Relaxed structures: Ca2Pd4Ga3Sn

One point defect at a time was put into Ca2Pd4Ga3Sn: Ga vacancy (4-fold site); Sn-on-Pd antisite (site 2 of 3). The perfect cell has 30 atoms. Its lattice was held, and the atoms relaxed.

Ca2Pd4Ga3Sn (P-4m2), relaxed in r2SCAN:
{"group": "P-4m2", "cell": {"a": 4.385, "c": 10.241}, "sites": [["Ca", "2g", 0, 0.5, 0.7603], ["Ga", "1c", 0.5, 0.5, 0.5], ["Ga", "2g", 0, 0.5, 0.1178], ["Pd", "1a", 0, 0, 0], ["Pd", "1b", 0.5, 0.5, 0], ["Pd", "2g", 0, 0.5, 0.3573], ["Sn", "1d", 0, 0, 0.5]]}

Ca2Pd4Ga3Sn (P-4m2), relaxed in PBEsol:
{"group": "P-4m2", "cell": {"a": 4.345, "c": 10.238}, "sites": [["Ca", "2g", 0, 0.5, 0.7605], ["Ga", "1c", 0.5, 0.5, 0.5], ["Ga", "2g", 0, 0.5, 0.1189], ["Pd", "1a", 0, 0, 0], ["Pd", "1b", 0.5, 0.5, 0], ["Pd", "2g", 0, 0.5, 0.357], ["Sn", "1d", 0, 0, 0.5]]}

A neutral Ga vacancy (4-fold site) in Ca2Pd4Ga3Sn (P-4m2), 30-atom cell, relaxed in r2SCAN:
{"group": "C222", "cell": {"a": 6.201, "b": 18.603, "c": 10.241}, "sites": [["Ca", "4k", 0.25, 0.25, 0.7601], ["Ca", "8l", 0.2466, 0.4178, 0.241], ["Ga", "4h", 0, 0.1698, 0.5], ["Ga", "4k", 0.25, 0.25, 0.1206], ["Ga", "8l", 0.2493, 0.4164, 0.884], ["Pd", "2a", 0, 0, 0], ["Pd", "2b", 0, 0.5, 0], ["Pd", "4g", 0, 0.1673, 0], ["Pd", "4g", 0, 0.3321, 0], ["Pd", "4k", 0.25, 0.25, 0.3609], ["Pd", "8l", 0.2295, 0.0881, 0.6468], ["Sn", "2d", 0, 0, 0.5], ["Sn", "4h", 0, 0.3393, 0.5]]}

A neutral Ga vacancy (4-fold site) in Ca2Pd4Ga3Sn (P-4m2), 30-atom cell, relaxed in PBEsol:
{"group": "C222", "cell": {"a": 6.145, "b": 18.434, "c": 10.238}, "sites": [["Ca", "4k", 0.25, 0.25, 0.7584], ["Ca", "8l", 0.2467, 0.418, 0.2394], ["Ga", "4h", 0, 0.1687, 0.5], ["Ga", "4k", 0.25, 0.25, 0.1247], ["Ga", "8l", 0.2492, 0.4157, 0.8845], ["Pd", "2a", 0, 0, 0], ["Pd", "2b", 0, 0.5, 0], ["Pd", "4g", 0, 0.1685, 0], ["Pd", "4g", 0, 0.331, 0], ["Pd", "4k", 0.25, 0.25, 0.3638], ["Pd", "8l", 0.2295, 0.0871, 0.6485], ["Sn", "2d", 0, 0, 0.5], ["Sn", "4h", 0, 0.3412, 0.5]]}

A neutral Sn-on-Pd antisite (site 2 of 3) in Ca2Pd4Ga3Sn (P-4m2), 30-atom cell, relaxed in r2SCAN:
{"group": "C222", "cell": {"a": 6.201, "b": 18.603, "c": 10.241}, "sites": [["Ca", "4k", 0.25, 0.25, 0.7651], ["Ca", "8l", 0.2455, 0.4155, 0.2476], ["Ga", "2c", 0, 0.5, 0.5], ["Ga", "4h", 0, 0.1713, 0.5], ["Ga", "4k", 0.25, 0.25, 0.1078], ["Ga", "8l", 0.2309, 0.0855, 0.866], ["Pd", "2a", 0, 0, 0], ["Pd", "4g", 0, 0.1643, 0], ["Pd", "4g", 0, 0.3378, 0], ["Pd", "4k", 0.25, 0.25, 0.3459], ["Pd", "8l", 0.2488, 0.0868, 0.6296], ["Sn", "2b", 0, 0.5, 0], ["Sn", "2d", 0, 0, 0.5], ["Sn", "4h", 0, 0.3268, 0.5]]}

A neutral Sn-on-Pd antisite (site 2 of 3) in Ca2Pd4Ga3Sn (P-4m2), 30-atom cell, relaxed in PBEsol:
{"group": "C222", "cell": {"a": 6.145, "b": 18.434, "c": 10.238}, "sites": [["Ca", "4k", 0.25, 0.25, 0.7656], ["Ca", "8l", 0.2453, 0.4156, 0.2476], ["Ga", "2c", 0, 0.5, 0.5], ["Ga", "4h", 0, 0.171, 0.5], ["Ga", "4k", 0.25, 0.25, 0.1082], ["Ga", "8l", 0.2303, 0.0854, 0.8647], ["Pd", "2a", 0, 0, 0], ["Pd", "4g", 0, 0.1639, 0], ["Pd", "4g", 0, 0.3383, 0], ["Pd", "4k", 0.25, 0.25, 0.3453], ["Pd", "8l", 0.2498, 0.0868, 0.6299], ["Sn", "2b", 0, 0.5, 0], ["Sn", "2d", 0, 0, 0.5], ["Sn", "4h", 0, 0.3265, 0.5]]}
